Relaxed structures from a DFT study of Ga on Dy's site in Dy2O3 (Ia-3)

They can include metastable forms and reference structures, such as a clean host or a free molecule. Learned potentials proposed many of the starting structures, and made any amorphous part.

A periodic cell (Dy31GaO48, charge +1, net moment 1 μB), relaxed in HSE06:
80
Lattice="0 0 -10.5989 0 10.5989 0 10.5989 0 0" pbc="T T T"
Dy 7.98 2.266 -10.577
Dy 2.623 2.971 -10.58
O 9.189 9.316 -9.692
O 3.835 1.379 -9.566
O 6.823 3.92 -9.56
O 1.502 6.717 -9.559
O 1.25 9.757 -9.437
O 9.696 1.403 -9.304
O 1.046 3.834 -9.219
O 6.344 6.814 -9.241
O 4.199 9.101 -9.224
O 6.7 1.038 -9.105
O 3.928 4.257 -9.101
O 9.234 6.399 -9.099
Dy 10.591 7.98 -8.374
Dy 5.321 2.663 -8.299
Dy 3.009 0.049 -7.967
Dy 7.617 5.31 -7.955
Dy 8.336 10.575 -7.991
Dy 2.31 5.322 -7.941
Dy 0.023 2.632 -7.63
Dy 5.292 7.947 -7.609
O 1.375 0.995 -6.813
O 9.238 4.243 -6.823
O 3.919 6.361 -6.781
O 6.68 9.556 -6.818
O 4.238 1.481 -6.697
O 6.351 3.804 -6.677
O 1.032 6.833 -6.687
O 9.583 9.101 -6.712
O 9.123 1.356 -6.378
O 1.502 3.915 -6.351
O 3.772 9.246 -6.355
O 6.795 6.67 -6.349
Dy 2.649 2.303 -5.287
Dy 7.959 2.975 -5.316
Dy 0.002 5.296 -5.311
Dy 5.296 5.295 -5.303
Dy 2.632 7.628 -5.28
Dy 7.955 8.29 -5.33
Dy 0.008 10.588 -5.289
Dy 5.305 10.591 -5.298
O 6.812 1.355 -4.25
O 3.808 3.909 -4.261
O 9.116 6.686 -4.236
O 1.497 9.232 -4.108
O 1.042 1.502 -3.908
O 9.554 3.787 -3.929
O 4.235 6.783 -3.933
O 6.356 9.092 -3.942
O 3.916 1.037 -3.778
O 6.673 4.244 -3.812
O 1.35 6.353 -3.785
O 9.229 9.541 -3.823
Dy 5.314 2.642 -2.984
Dy 10.548 7.932 -2.965
Dy 2.976 5.267 -2.661
Dy 8.286 5.276 -2.653
Dy 2.284 0.068 -2.581
Dy 7.631 10.572 -2.64
Dy 10.574 2.618 -2.268
Dy 5.298 7.935 -2.335
O 1.356 4.22 -1.495
O 6.676 6.348 -1.508
O 3.901 9.545 -1.5
O 9.293 0.894 -1.385
O 6.39 1.49 -1.368
O 4.24 3.776 -1.367
O 9.552 6.775 -1.364
O 3.798 6.653 -1.066
O 0.907 9.223 -1.145
O 6.767 9.221 -1.063
O 9.099 3.897 -1.039
O 1.355 1.322 -0.907
Dy 5.314 0.004 -0.009
Ga 10.494 0.133 -0.005
Dy 5.312 5.283 -0.01
Dy 10.597 5.291 0.001
Dy 7.954 7.645 -0.02
Dy 2.716 8.266 -0.023

A periodic cell (Dy31GaO48, charge +2), relaxed in DD-RSH-CAM:
80
Lattice="0 0 -10.5989 0 10.5989 0 10.5989 0 0" pbc="T T T"
Dy 7.935 2.3 -10.585
Dy 2.609 2.974 -10.566
Dy 10.596 5.286 -10.597
Dy 2.858 8.149 -10.591
O 1.175 9.643 -9.938
O 9.199 9.401 -9.712
O 3.827 1.38 -9.561
O 6.822 3.926 -9.545
O 1.515 6.711 -9.545
O 9.665 1.454 -9.296
O 1.039 3.842 -9.209
O 6.334 6.82 -9.246
O 4.202 9.111 -9.182
O 6.689 1.053 -9.101
O 3.925 4.262 -9.111
O 9.228 6.43 -9.099
Dy 10.578 7.97 -8.41
Dy 5.317 2.68 -8.293
Dy 8.321 10.598 -7.969
Dy 3.083 0.083 -7.917
Dy 2.315 5.314 -7.93
Dy 7.614 5.319 -7.947
Dy 0.028 2.643 -7.614
Dy 5.303 7.936 -7.583
O 1.379 0.955 -6.841
O 9.236 4.243 -6.828
O 3.915 6.365 -6.771
O 6.683 9.56 -6.809
O 4.253 1.478 -6.681
O 6.353 3.811 -6.679
O 1.03 6.851 -6.699
O 9.598 9.107 -6.736
O 9.137 1.358 -6.362
O 1.5 3.903 -6.343
O 6.801 6.672 -6.342
O 3.778 9.25 -6.33
Dy 2.651 2.299 -5.274
Dy 7.955 2.98 -5.314
Dy -0.001 5.296 -5.328
Dy 5.297 5.292 -5.302
Dy 2.635 7.625 -5.265
Dy 7.965 8.296 -5.341
Dy 0.014 10.583 -5.276
Dy 5.314 10.584 -5.272
O 3.811 3.895 -4.265
O 6.809 1.357 -4.247
O 9.126 6.69 -4.242
O 1.496 9.22 -4.013
O 1.054 1.492 -3.896
O 9.553 3.796 -3.938
O 4.232 6.771 -3.935
O 6.371 9.086 -3.945
O 3.906 1.028 -3.75
O 6.676 4.249 -3.806
O 1.346 6.338 -3.796
O 9.235 9.533 -3.818
Dy 5.317 2.644 -2.987
Dy 10.523 7.883 -3.001
Dy 2.98 5.247 -2.674
Dy 8.285 5.278 -2.658
Dy 7.617 10.57 -2.646
Dy 2.301 0.075 -2.541
Dy 5.317 7.922 -2.356
Dy 10.564 2.639 -2.286
O 1.353 4.213 -1.493
O 6.701 6.358 -1.502
O 3.901 9.508 -1.485
O 9.257 0.916 -1.391
O 6.377 1.489 -1.368
O 4.228 3.751 -1.368
O 9.569 6.797 -1.357
O 3.85 6.602 -1.093
O 6.756 9.226 -1.065
O 9.091 3.908 -1.043
O 1.267 1.309 -0.878
O 0.993 9.223 -0.764
Dy 5.316 0.011 -0.007
Ga 10.351 0.283 0
Dy 5.338 5.254 -0.026
Dy 7.947 7.664 -0.028

A periodic cell (Dy31GaO48), relaxed in DD-RSH-CAM:
80
Lattice="0 0 -10.5989 0 10.5989 0 10.5989 0 0" pbc="T T T"
Dy 8.007 2.238 -10.569
Dy 2.622 2.965 -10.572
O 9.234 9.311 -9.727
O 3.834 1.38 -9.556
O 6.822 3.917 -9.559
O 1.497 6.71 -9.57
O 9.729 1.361 -9.314
O 1.044 3.835 -9.221
O 6.358 6.819 -9.243
O 4.2 9.109 -9.238
O 1.284 9.731 -9.241
O 6.708 1.031 -9.103
O 3.927 4.251 -9.097
O 9.234 6.398 -9.111
Dy 0.029 8.008 -8.363
Dy 5.319 2.652 -8.293
Dy 2.963 0.028 -7.978
Dy 7.619 5.314 -7.96
Dy 8.357 10.571 -8.011
Dy 2.305 5.319 -7.949
Dy 0.027 2.624 -7.637
Dy 5.281 7.957 -7.622
O 1.379 1.046 -6.766
O 9.24 4.241 -6.821
O 3.922 6.355 -6.79
O 6.682 9.555 -6.828
O 4.249 1.504 -6.673
O 6.354 3.813 -6.679
O 1.041 6.824 -6.685
O 9.566 9.1 -6.714
O 9.109 1.363 -6.4
O 6.786 6.676 -6.359
O 3.779 9.241 -6.36
O 1.504 3.927 -6.35
Dy 5.299 0.001 -5.303
Dy 2.652 2.306 -5.279
Dy 7.955 2.979 -5.321
Dy 0 5.298 -5.301
Dy 5.298 5.299 -5.301
Dy 2.64 7.618 -5.287
Dy 7.945 8.292 -5.321
Dy 0 10.597 -5.302
O 9.094 6.67 -4.256
O 6.82 1.357 -4.241
O 3.811 3.923 -4.245
O 1.489 9.233 -4.205
O 1.029 1.497 -3.89
O 9.552 3.771 -3.919
O 4.241 6.787 -3.924
O 6.345 9.095 -3.931
O 3.914 1.041 -3.776
O 6.676 4.241 -3.813
O 1.356 6.359 -3.782
O 9.218 9.554 -3.839
Dy 5.311 2.64 -2.984
Dy 10.567 7.976 -2.965
Dy 8.293 5.281 -2.656
Dy 2.237 0.026 -2.593
Dy 2.977 5.282 -2.645
Dy 7.635 10.566 -2.624
Dy 5.28 7.946 -2.309
Dy 10.57 2.592 -2.243
O 1.363 4.201 -1.492
O 6.67 6.345 -1.506
O 3.888 9.568 -1.501
O 9.309 0.875 -1.366
O 6.397 1.491 -1.367
O 4.24 3.78 -1.36
O 9.553 6.762 -1.382
O 0.875 9.231 -1.293
O 9.098 3.887 -1.034
O 3.772 6.683 -1.048
O 6.762 9.219 -1.047
O 1.359 1.285 -0.871
Ga 0.001 0.004 0.001
Dy 5.298 -0.001 -0.003
Dy 5.297 5.301 -0.002
Dy 10.597 5.298 -0.002
Dy 7.976 7.636 -0.033
Dy 2.589 8.359 -0.032

A periodic cell (Dy31GaO48, charge -1, net moment 1 μB), relaxed in DD-RSH-CAM:
80
Lattice="0 0 -10.5989 0 10.5989 0 10.5989 0 0" pbc="T T T"
Ga 10.483 10.502 -10.288
O 3.823 1.398 -9.554
O 6.812 3.934 -9.57
O 9.129 9.253 -9.558
O 1.503 6.698 -9.542
O 9.634 1.379 -9.275
O 1.039 3.819 -9.243
O 6.351 6.821 -9.249
O 4.231 9.137 -9.229
O 1.282 9.634 -9.157
O 6.698 1.056 -9.117
O 3.951 4.28 -9.104
O 9.225 6.379 -9.11
Dy 5.315 2.662 -8.311
Dy 0.003 7.954 -8.296
Dy 2.969 0.031 -7.982
Dy 2.311 5.301 -7.966
Dy 7.608 5.31 -7.972
Dy 8.275 10.597 -7.946
Dy 0.006 2.642 -7.644
Dy 5.281 7.961 -7.632
O 1.359 1.055 -6.811
O 9.226 4.251 -6.829
O 3.922 6.352 -6.808
O 6.655 9.551 -6.813
O 4.244 1.505 -6.695
O 6.345 3.816 -6.679
O 1.041 6.792 -6.689
O 9.534 9.098 -6.69
O 9.085 1.385 -6.384
O 1.487 3.921 -6.373
O 6.779 6.674 -6.369
O 3.781 9.237 -6.38
Dy 5.274 0 -5.312
Dy 10.585 0.004 -5.308
Dy 2.635 2.301 -5.304
Dy 7.951 2.998 -5.304
Dy 5.292 5.307 -5.31
Dy 10.593 5.294 -5.311
Dy 2.634 7.618 -5.315
Dy 7.937 8.287 -5.308
O 6.771 1.381 -4.29
O 3.787 3.938 -4.272
O 9.077 6.652 -4.286
O 1.464 9.231 -4.329
O 1.019 1.491 -3.968
O 6.327 9.1 -3.957
O 9.557 3.811 -3.943
O 4.253 6.814 -3.943
O 3.914 1.041 -3.831
O 6.66 4.257 -3.812
O 1.369 6.338 -3.841
O 9.204 9.552 -3.834
Dy 5.275 2.645 -3.005
Dy 0.002 7.958 -3.013
Dy 7.613 0.029 -2.666
Dy 2.989 5.328 -2.656
Dy 8.301 5.287 -2.658
Dy 2.272 10.586 -2.621
Dy 0.028 2.618 -2.294
Dy 5.303 7.97 -2.318
O 9.115 1.202 -1.64
O 1.381 4.326 -1.491
O 6.684 6.362 -1.513
O 1.198 8.933 -1.502
O 3.962 9.58 -1.505
O 6.307 1.516 -1.376
O 4.265 3.837 -1.394
O 9.539 6.798 -1.395
O 1.632 1.474 -1.176
O 6.802 9.245 -1.053
O 9.121 3.959 -1.019
O 3.826 6.687 -1.05
Dy 5.296 0.018 -0.016
Dy 7.992 2.28 -0.045
Dy 2.649 3 -0.035
Dy 0.011 5.327 -0.02
Dy 5.315 5.307 -0.018
Dy 7.962 7.635 -0.03
Dy 2.631 8.306 -0.037

A periodic cell (Dy31GaO48, charge -2), relaxed in DD-RSH-CAM:
80
Lattice="0 0 -10.5989 0 10.5989 0 10.5989 0 0" pbc="T T T"
Ga 10.586 0.004 -10.593
Dy 7.953 7.61 -10.579
Dy 2.636 8.282 -10.573
O 3.793 1.375 -9.55
O 6.777 3.925 -9.563
O 1.496 6.635 -9.562
O 8.933 9.114 -9.366
O 1.05 3.792 -9.228
O 6.336 6.775 -9.222
O 4.312 9.113 -9.216
O 6.635 1.041 -9.104
O 9.394 1.634 -9.137
O 3.933 4.26 -9.099
O 9.219 6.283 -9.112
O 1.466 9.391 -8.959
Dy 5.294 2.641 -8.299
Dy 10.569 7.967 -8.285
Dy 8.279 0.027 -7.962
Dy 2.299 5.294 -7.961
Dy 7.606 5.279 -7.961
Dy 2.985 10.577 -7.957
Dy 10.577 2.642 -7.616
Dy 5.32 7.959 -7.607
O 1.372 1.052 -6.808
O 9.217 4.258 -6.782
O 3.934 6.34 -6.808
O 6.671 9.562 -6.777
O 4.259 1.503 -6.667
O 6.34 3.795 -6.666
O 1.036 6.776 -6.677
O 9.563 9.104 -6.631
O 9.109 1.384 -6.29
O 1.501 3.932 -6.341
O 6.803 6.664 -6.344
O 3.82 9.219 -6.341
Dy 5.296 -0.001 -5.301
Dy 10.597 0.001 -5.299
Dy 2.64 2.3 -5.306
Dy 7.957 2.994 -5.279
Dy 5.298 5.3 -5.302
Dy 10.596 5.298 -5.305
Dy 2.638 7.605 -5.325
Dy 7.957 8.299 -5.295
O 6.774 1.379 -4.264
O 3.792 3.936 -4.259
O 9.092 6.662 -4.267
O 1.487 9.218 -4.321
O 1.038 1.497 -3.966
O 9.561 3.823 -3.929
O 4.256 6.806 -3.937
O 6.335 9.096 -3.937
O 3.923 1.037 -3.823
O 6.661 4.257 -3.796
O 1.377 6.335 -3.829
O 9.223 9.549 -3.794
Dy 5.276 2.64 -2.995
Dy 0.02 7.953 -2.993
Dy 7.61 0.022 -2.646
Dy 2.991 5.324 -2.643
Dy 8.298 5.304 -2.644
Dy 2.313 10.568 -2.633
Dy 0.026 2.635 -2.319
Dy 5.304 7.959 -2.302
O 9.113 1.234 -1.664
O 1.382 4.312 -1.492
O 6.664 6.336 -1.506
O 1.243 8.921 -1.497
O 3.972 9.567 -1.497
O 6.283 1.49 -1.383
O 4.258 3.822 -1.383
O 9.547 6.807 -1.378
O 1.641 1.47 -1.212
O 6.807 9.224 -1.051
O 9.103 3.97 -1.037
O 3.825 6.672 -1.038
Dy 5.301 0 0
Dy 7.965 2.316 -0.031
Dy 2.642 2.985 -0.024
Dy 0.001 5.302 -0.003
Dy 5.299 5.298 -0.003

A periodic cell (Dy31GaO48, charge +1, net moment 1 μB), relaxed in DD-RSH-CAM:
80
Lattice="0 0 -10.5989 0 10.5989 0 10.5989 0 0" pbc="T T T"
Dy 7.979 2.266 -10.578
Dy 2.617 2.969 -10.573
O 9.193 9.336 -9.704
O 3.838 1.381 -9.568
O 6.823 3.917 -9.557
O 1.508 6.713 -9.556
O 1.24 9.758 -9.465
O 9.703 1.393 -9.316
O 1.042 3.839 -9.218
O 6.347 6.816 -9.244
O 4.196 9.102 -9.221
O 6.702 1.04 -9.104
O 3.927 4.256 -9.105
O 9.232 6.405 -9.102
Dy 10.595 7.988 -8.394
Dy 5.318 2.663 -8.298
Dy 3.005 0.056 -7.975
Dy 7.615 5.31 -7.955
Dy 8.341 10.579 -7.991
Dy 2.31 5.315 -7.94
Dy 0.027 2.628 -7.633
Dy 5.291 7.945 -7.605
O 1.376 0.998 -6.803
O 9.239 4.239 -6.824
O 3.916 6.362 -6.782
O 6.682 9.555 -6.821
O 4.239 1.477 -6.696
O 6.353 3.806 -6.679
O 1.035 6.838 -6.694
O 9.585 9.1 -6.72
O 9.124 1.36 -6.382
O 6.797 6.673 -6.352
O 3.769 9.249 -6.363
O 1.498 3.914 -6.35
Dy 2.653 2.303 -5.29
Dy 7.957 2.977 -5.316
Dy 0 5.298 -5.313
Dy 5.297 5.295 -5.304
Dy 2.636 7.627 -5.278
Dy 7.956 8.294 -5.329
Dy 0.005 10.589 -5.288
Dy 5.304 10.591 -5.295
O 3.808 3.909 -4.256
O 6.813 1.354 -4.246
O 9.118 6.688 -4.237
O 1.493 9.23 -4.105
O 1.047 1.497 -3.9
O 9.554 3.786 -3.928
O 4.236 6.781 -3.934
O 6.359 9.094 -3.94
O 3.91 1.037 -3.771
O 6.676 4.245 -3.812
O 1.35 6.355 -3.788
O 9.231 9.54 -3.823
Dy 5.318 2.643 -2.987
Dy 10.548 7.931 -2.965
Dy 2.979 5.272 -2.659
Dy 8.288 5.278 -2.654
Dy 2.277 0.059 -2.567
Dy 7.632 10.569 -2.637
Dy 10.568 2.614 -2.264
Dy 5.299 7.934 -2.338
O 1.358 4.212 -1.497
O 6.679 6.351 -1.507
O 3.901 9.54 -1.497
O 9.301 0.882 -1.366
O 6.395 1.489 -1.37
O 4.233 3.77 -1.369
O 9.555 6.773 -1.368
O 3.803 6.655 -1.065
O 0.894 9.231 -1.111
O 6.761 9.22 -1.061
O 9.099 3.895 -1.039
O 1.333 1.313 -0.894
Dy 5.313 0.006 -0.01
Ga 10.486 0.141 -0.001
Dy -0.001 5.294 -0.002
Dy 5.315 5.278 -0.015
Dy 7.962 7.647 -0.027
Dy 2.713 8.266 -0.022

A periodic cell (Dy31GaO48, charge -1, atomic moments summing to 0.8 μB), relaxed in r2SCAN:
80
Lattice="0 0 -10.5989 0 10.5989 0 10.5989 0 0" pbc="T T T"
Dy 2.645 2.96 -10.596
Dy 7.96 7.583 -10.593
Dy 2.617 8.302 -10.58
Dy 5.322 10.578 -10.591
O 3.818 1.358 -9.558
O 6.795 3.908 -9.562
O 1.494 6.633 -9.578
O 8.966 9.117 -9.427
O 9.61 1.454 -9.285
O 1.055 3.784 -9.237
O 6.34 6.76 -9.229
O 4.311 9.104 -9.222
O 6.693 1.046 -9.099
O 3.928 4.233 -9.111
O 9.23 6.278 -9.13
O 1.456 9.439 -8.992
Dy 5.305 2.632 -8.293
Dy 10.59 7.971 -8.321
Dy 2.303 5.289 -7.963
Dy 7.616 5.281 -7.964
Dy 2.998 10.568 -7.953
Dy 8.305 10.565 -7.967
Dy 0.027 2.621 -7.624
Dy 5.324 7.941 -7.612
O 1.395 1.041 -6.782
O 9.237 4.228 -6.811
O 3.936 6.328 -6.809
O 6.685 9.546 -6.78
O 4.278 1.491 -6.655
O 6.353 3.789 -6.677
O 1.044 6.768 -6.684
O 9.58 9.092 -6.643
O 9.135 1.368 -6.358
O 1.507 3.906 -6.351
O 6.809 6.655 -6.346
O 3.831 9.205 -6.338
Dy 2.662 2.287 -5.288
Dy 7.963 2.97 -5.313
Dy 0.005 5.287 -5.318
Dy 5.306 5.286 -5.305
Dy 2.646 7.593 -5.318
Dy 7.969 8.279 -5.3
Dy 0.016 10.583 -5.3
Dy 5.307 10.58 -5.288
O 6.814 1.352 -4.254
O 3.814 3.917 -4.253
O 9.102 6.644 -4.269
O 1.511 9.218 -4.284
O 1.055 1.483 -3.911
O 9.557 3.787 -3.94
O 4.258 6.785 -3.937
O 6.359 9.081 -3.922
O 3.934 1.027 -3.79
O 6.677 4.234 -3.817
O 1.382 6.317 -3.821
O 9.239 9.541 -3.798
Dy 5.31 2.627 -2.992
Dy 0.025 7.938 -2.985
Dy 8.294 5.285 -2.657
Dy 2.996 5.293 -2.646
Dy 2.285 10.561 -2.613
Dy 7.629 10.575 -2.641
Dy 10.596 2.637 -2.316
Dy 5.291 7.94 -2.3
O 9.24 1.042 -1.49
O 1.384 4.223 -1.51
O 6.659 6.316 -1.522
O 3.953 9.57 -1.483
O 6.366 1.485 -1.374
O 4.255 3.777 -1.375
O 9.555 6.77 -1.39
O 1.154 9.003 -1.45
O 9.103 3.908 -1.056
O 6.802 9.204 -1.059
O 1.424 1.337 -0.996
O 3.809 6.658 -1.042
Ga 10.534 0.225 -0.081
Dy 7.963 2.292 0
Dy 0.005 5.288 -0.012
Dy 5.299 5.288 -0.009
